Magnetic moments of Li2MnGaF7 (Imma)

The starting structure is that of Na2MgAlF7 (Imma), with Mg replaced by Mn, Na replaced by Li, and Al replaced by Ga.

Method
VASP relaxed the atoms and the lattice in PBE+U, with PBE PAW potentials (Li_sv, F, Mn_pv, Ga_d), a 520 eV cutoff, Gaussian smearing of 0.05 eV, U = 3.9 eV on Mn d and 4×4×4 k-points along the computed cell's own vectors. r2SCAN was run once at that geometry, with no U, from the same starting spins. The spins are collinear and spin–orbit coupling is left out, so no moment has an orbital part. An atom's moment is the part within a sphere round it, so the atoms' moments needn't add up to the cell's. In a test, such moments on V to Ni lay typically 0.2 to 0.4 μB from measured ordered moments. In a test, a search of spin orders like the one below ended with antiparallel spins for three in four known antiferromagnets, and with parallel ones for seven in eight ferromagnets.

Computing times, on virtual CPUs of a shared Intel Xeon server
Method | k-points | Work | Runs | Total CPU time
PBE+U (VASP) | 4×4×4 | 1 cell of 22 atoms, relaxed | 5 | 2.4 h
r2SCAN (VASP) | 4×4×4 | 1 cell of 22 atoms, fixed geometry | 1 | 68 min
A total includes any relaxation, mostly from another method's geometry, and further runs for band edges, spin states, other properties or references, whose cells and meshes can differ.

A machine-learned potential finds that the relaxed structure, once disturbed, distorts and gains about 65 meV per atom or more. The PBE+U formation energy is against the pure elements, each relaxed by the same method but with no U on Mn. It includes the fitted corrections of Wang et al. (2021) that the Materials Project uses: −0.462 eV for each F and −1.668 eV for each Mn. In a test on known compounds, such values lay typically 0.05 eV per atom from measured enthalpies, and over 0.18 in one case of ten. It doesn't show whether the crystal is stable against other compounds.

Structure
The crystal is orthorhombic (Imma). Its 22-atom cell in POSCAR format:
Li2MnGaF7
1.0
-3.7704 5.2824 3.5269
3.7704 -5.2824 3.5269
3.7704 5.2824 -3.5269
Li F Mn Ga
4 14 2 2
Direct
0 0 0.5
0 0.5 0
0.5 0 0.5
0 0 0
0.3771 0.1271 0.25
0.6229 0.8729 0.75
0.2153 0.7607 0.4546
0.7847 0.2393 0.5454
0.8061 0.7607 0.0454
0.1939 0.2393 0.9546
0.8566 0.6691 0.564
0.1434 0.7075 0.8126
0.6051 0.6691 0.3126
0.3949 0.7075 0.064
0.3949 0.3309 0.6874
0.6051 0.2925 0.936
0.1434 0.3309 0.436
0.8566 0.2925 0.1874
0.5 0.5 0.5
0.5 0 0
0 0.5 0.5
0.5 0.5 0

Spin moments in μB, in the same order of atoms:
PBE+U: 0.00 0.00 0.00 0.00 0.00 0.00 0.00 0.00 0.00 0.00 0.02 −0.02 0.02 −0.02 0.02 −0.02 0.02 −0.02 4.67 −4.67 0.00 0.00
r2SCAN: 0.00 0.00 0.00 0.00 0.00 0.00 0.00 0.00 0.00 0.00 0.02 −0.02 0.02 −0.02 0.02 −0.02 0.02 −0.02 4.61 −4.61 0.00 0.00

Results
Property | Method and value
Net spin moment of the 22-atom cell | PBE+U gives 0.00 μB, r2SCAN gives 0.00 μB
Formation energy | PBE+U gives −2.967 eV/atom
Volume | PBE+U gives 12.77 Å³ per atom

In PBE+U the state given has antiparallel spins that cancel, and a gap at the computed k-points. Its spins started with sizes of 5 μB on Mn. The crystal was first relaxed from a start with parallel spins, and one other pattern of signs was then tried at that geometry. That lay 6 meV per atom of Mn below the first state, so it was relaxed in its turn and is the one given. The first had parallel spins, with a net moment of 10.00 μB for this cell. So small a difference leaves the true order open. The relaxation kept the symmetry of the atoms and their starting spins. Any distortions of under 0.02 Å were then averaged out.